Computed properties of Ge2Pb5C (Pm)

This crystal was modelled from Ge2Si5C (Pm; itself made from Si by substitution) by replacing Si by Pb.

Method
VASP relaxed the cell in PBE, with PBE PAW potentials (C, Ge_d, Pb_d), a 520 eV cutoff, Gaussian smearing of 0.1 eV. A copy was also relaxed with the machine-learned potential PET-MAD-S 1.6.

Computing times, on virtual CPUs of a shared server
Method | k-points | One run
PBE (VASP) | 6×9×5 | not given
SCAN (GPAW) | 6×9×5 | 6.3 min on 8 CPUs
PET-MAD-S 1.6 | n/a | under 1 s on 1 CPU
One run is the wall time to compute the 8-atom cell from scratch, at fixed geometry with those k-points, plus any analysis of its bands, orbitals and charges, which differs between methods.

An atom moved by 1.2 Å as the cell relaxed, so its bonds may not be those that it was built with. The cell's proportions changed by 58% as it relaxed. A machine-learned potential finds that this structure, once disturbed, distorts and gains at least 40 meV per atom. The density of states is a broadened average over interpolated bands, and can be 20% or more from the value at the Fermi level itself. The formation energy's elemental references include diamond-cubic C.

Structure
The crystal is monoclinic (Pm). Its primitive cell in extended XYZ format, in Å:
8
Lattice="4.2181 0 -7.9057 0 -3.5718 0 -8.9465 0 1.3837" pbc="T T T"
C -1.68 0 -6.663
Pb -3.168 -1.786 -2.545
Pb -5.767 0 -1.103
Pb -2.969 -1.786 -5.848
Pb -0.072 0 -2.726
Pb 2.313 -1.786 -5.656
Ge -0.934 -1.786 -0.524
Ge -0.054 0 -5.668

Stability
At 0 K, PET-MAD-S 1.6 finds it unstable, with imaginary vibration in a supercell of 64 atoms (down to 50i cm⁻¹). In PBE it is unstable against its elements.

Properties
Formation energy (eV/atom): PBE gives 0.485, PET-MAD-S 1.6 gives 0.505
Volume per atom (Å³): PBE gives 28.97, PET-MAD-S 1.6 gives 28.56
Density of states at E_F (states/eV per atom): PBE gives 0.41

It has no band gap in PBE.